Fe2AlF9 (P-3m1)

The starting structure is that of AlF3 (P321), with the Al on one of its sites replaced by Fe.

VASP relaxed the atoms and the lattice in PBE+U, with PBE PAW potentials (F, Al, Fe_pv), a 520 eV cutoff, Gaussian smearing of 0.05 eV, U = 5.3 eV on Fe d and 5×5×4 k-points along the computed cell's own vectors. r2SCAN was run once at that geometry, with no U, from the same starting spins. The spins are collinear and spin–orbit coupling is left out, so no moment has an orbital part. An atom's moment is the part within a sphere round it, so the atoms' moments needn't add up to the cell's. In a test, such moments on V to Ni lay typically 0.2 to 0.4 μB from measured ordered moments. In a test, a search of spin orders like the one below ended with antiparallel spins for three in four known antiferromagnets, and with parallel ones for seven in eight ferromagnets.

Computing times, on virtual CPUs of a shared server
Method | k-points | Work | Runs | Total CPU time
PBE+U (VASP) | 5×5×4 | 1 cell of 12 atoms, relaxed | 7 | 79 min
r2SCAN (VASP) | 5×5×4 | 1 cell of 12 atoms, fixed geometry | 1 | 16 min
A total includes any relaxation, mostly from another method's geometry, and further runs for band edges, spin states, other properties or references, whose cells and meshes can differ.

A machine-learned potential finds that the relaxed structure, once disturbed, distorts and gains about 6 meV per atom or more. The PBE+U formation energy is against the pure elements, each relaxed by the same method but with no U on Fe. It includes the fitted corrections of Wang et al. (2021) that the Materials Project uses: −0.462 eV for each F and −2.256 eV for each Fe. In a test on known compounds, such values lay typically 0.05 eV per atom from measured enthalpies, and over 0.18 in one case of ten. It doesn't show whether the crystal is stable against other compounds.

Property | Method and value
Net spin moment of the 12-atom cell | PBE+U gives 0.00 μB, r2SCAN gives 0.00 μB
Formation energy | PBE+U gives −3.071 eV/atom
Volume | PBE+U gives 13.84 Å³ per atom

In PBE+U the state given has antiparallel spins that cancel, and a gap at the computed k-points. Its spins started with sizes of 5 μB on Fe. The crystal was first relaxed from a start with parallel spins, and two other patterns of signs were then tried at that geometry. The lower lay 77 meV per atom of Fe below the first state, so it was relaxed in its turn and is the one given. The first had parallel spins, with a net moment of 10.00 μB for this cell. An order that wasn't tried may lie lower. The relaxation kept the symmetry of the atoms and their starting spins. Any distortions of under 0.02 Å were then averaged out. The crystal started in the space group P321 and ended in P-3m1. That change may belong to this one state at 0 K, and need not be seen in a sample.

The crystal is trigonal (P-3m1). Its 12-atom cell in POSCAR format:
Fe2AlF9
1.0
5.3866 0 0
-2.6933 4.6649 0
0 0 6.6098
F Al Fe
9 1 2
Direct
0 0.5 0.5
0.5 0 0.5
0.5 0.5 0.5
0.1606 0.3211 0.8416
0.1606 0.8394 0.8416
0.6789 0.8394 0.8416
0.8394 0.1606 0.1584
0.3211 0.1606 0.1584
0.8394 0.6789 0.1584
0 0 0
0.6667 0.3333 0.325
0.3333 0.6667 0.675

Spin moments in μB, in the same order of atoms:
PBE+U: 0.00 0.00 0.00 −0.06 −0.06 −0.06 0.06 0.06 0.06 0.00 4.44 −4.44
r2SCAN: 0.00 0.00 0.00 −0.08 −0.08 −0.08 0.08 0.08 0.08 0.00 4.28 −4.28